Relaxed structures: In2AlAs3

One point defect at a time was put into In2AlAs3: In-on-Al antisite; In vacancy; Cu interstitial. The perfect cell has 30 atoms. Its lattice was held, and the atoms relaxed.

In2AlAs3 (Cm), relaxed in PBE (VASP):
{"group": "Cm", "cell": {"a": 7.383, "b": 12.779, "c": 4.263, "beta": 125.26}, "sites": [["Al", "2a", 0.2492, 0, 0.2491], ["As", "2a", 0.473, 0, 0.973], ["As", "4b", 0.0139, 0.159, 0.014], ["In", "4b", 0.25, 0.3361, 0.2499]]}

A neutral In-on-Al antisite in In2AlAs3 (Cm), 30-atom cell, relaxed in PBE (VASP):
30
Lattice="-6.3939 6.3897 -3.0143 6.3939 6.3897 3.0143 8.5252 0 -6.0285" pbc="T T T"
Al 2.153 6.39 -7.543
As 0.032 6.39 -6.201
As 4.261 6.39 -6.185
As 8.546 2.013 -5.966
As 8.546 10.766 -5.966
In 8.534 4.277 -4.563
In 8.534 8.502 -4.563
In 0.003 4.323 -4.519
In 4.231 4.281 -4.54
In 0.003 8.457 -4.519
In 4.231 8.498 -4.54
As 6.39 4.241 -3.018
As 6.39 8.538 -3.018
As -2.113 4.349 -2.91
As 2.127 4.365 -2.924
As 10.627 4.364 -2.932
As -2.113 8.431 -2.91
As 2.127 8.414 -2.924
As 10.627 8.416 -2.932
In 2.167 2.114 -1.491
Al -2.149 6.39 -1.512
Al 2.085 6.39 -1.503
In 6.394 6.39 -1.5
Al 10.698 6.39 -1.513
In 2.167 10.665 -1.491
As -0.035 6.39 -0.166
As 4.135 6.39 -0.075
As 8.66 6.39 -0.083
In 4.248 4.283 1.545
In 4.248 8.497 1.545

A neutral In vacancy in In2AlAs3 (Cm), 30-atom cell, spin-polarized, relaxed in PBE (VASP):
29
Lattice="-6.3939 6.3897 -3.0143 6.3939 6.3897 3.0143 8.5252 0 -6.0285" pbc="T T T"
Al 2.099 6.358 -7.564
As -0.02 6.4 -6.166
As 4.245 6.378 -6.193
As 8.198 10.767 -6.068
As 8.543 2.03 -5.95
In 8.498 8.55 -4.579
In 4.261 8.565 -4.593
In -0.031 4.271 -4.525
In 4.296 4.29 -4.506
In 8.686 4.287 -4.493
In -0.084 8.476 -4.431
As 10.979 4.363 -3.082
As 2.128 4.325 -2.925
As 6.472 4.319 -2.928
As -2.198 4.374 -2.937
As 2.14 8.429 -2.931
As 6.362 8.392 -2.935
As 10.635 8.42 -2.942
As -2.138 8.63 -2.752
Al 10.677 6.325 -1.554
In 2.23 2.069 -1.451
Al 2.159 6.366 -1.496
Al 6.408 6.354 -1.489
Al -2.137 6.452 -1.532
In 1.978 10.672 -1.462
As 0.004 6.384 -0.156
As 8.55 6.356 -0.157
As 4.281 6.335 -0.128
In 4.265 8.458 1.498

A neutral Cu interstitial in In2AlAs3 (Cm), 30-atom cell, relaxed in PBE (VASP):
31
Lattice="-6.3939 6.3897 -3.0143 6.3939 6.3897 3.0143 8.5252 0 -6.0285" pbc="T T T"
Cu 4.233 7.835 -8.007
Al 2.069 6.344 -7.492
As -0.049 6.335 -6.163
As 4.232 6.32 -6.088
As 8.436 2.012 -5.918
As 8.505 10.722 -5.895
In -0.044 4.255 -4.494
In 8.494 4.286 -4.488
In 0.04 8.444 -4.549
In 8.488 8.467 -4.478
In 4.246 4.149 -4.448
In 4.223 8.456 -4.448
As 6.376 4.338 -2.889
As 10.625 4.299 -2.897
As -2.163 4.354 -2.901
As 2.089 4.38 -2.916
As 10.637 8.341 -2.915
As -2.105 8.407 -2.902
As 2.091 8.402 -2.866
As 6.366 8.385 -2.888
In 2.097 2.097 -1.597
Al 10.623 6.331 -1.495
Al -2.124 6.355 -1.456
Al 2.101 6.377 -1.463
Al 6.361 6.364 -1.48
In 2.094 10.68 -1.467
As 8.494 6.344 -0.157
As 4.236 6.328 -0.149
As -0.015 6.375 -0.113
In 4.181 8.45 1.449
In 4.246 4.278 1.565
